Relaxed structures: Fe2Co

Films of Fe2Co with (001) faces were cut to different thicknesses. Each has the bulk's composition, and bare surfaces. Indices refer to the conventional cell of the ordered crystal (Fmmm). On the cubic axes of the simpler crystal in which Fe and Co aren't told apart, (001) is of the type {110}. The in-plane lattice was held at the bulk's, and all atoms relaxed.

Fe2Co (Fmmm), spin-polarized, relaxed in PBEsol (VASP):
{"group": "Fmmm", "cell": {"a": 2.787, "b": 3.97, "c": 11.876}, "sites": [["Co", "4a", 0, 0, 0], ["Fe", "8i", 0, 0, 0.3341]]}

The (001) surface of Fe2Co (Fmmm), 5.9 Å film, spin-polarized, relaxed in PBEsol (VASP):
3
Lattice="2.4253 0 0 -0.8237 2.2811 0 0 0 16.9402" pbc="T T F"
Fe 0 0 6.527
Co 0.801 1.141 8.47
Fe 0 0 10.413

The (001) surface of Fe2Co (Fmmm), 11.9 Å film, spin-polarized, relaxed in PBEsol (VASP):
6
Lattice="2.4253 0 0 -0.8237 2.2811 0 0 0 22.878" pbc="T T F"
Fe 0 0 6.531
Co 0.801 1.141 8.463
Fe 0 0 10.442
Fe 0.801 1.141 12.436
Co 0 0 14.415
Fe 0.801 1.141 16.347

The (001) surface of Fe2Co (Fmmm), 17.8 Å film, spin-polarized, relaxed in PBEsol (VASP):
9
Lattice="2.4253 0 0 -0.8237 2.2811 0 0 0 28.8159" pbc="T T F"
Fe 0 0 6.529
Co 0.801 1.141 8.461
Fe 0 0 10.439
Fe 0.801 1.141 12.435
Co 0 0 14.408
Fe 0.801 1.141 16.381
Fe 0 0 18.377
Co 0.801 1.141 20.355
Fe 0 0 22.287
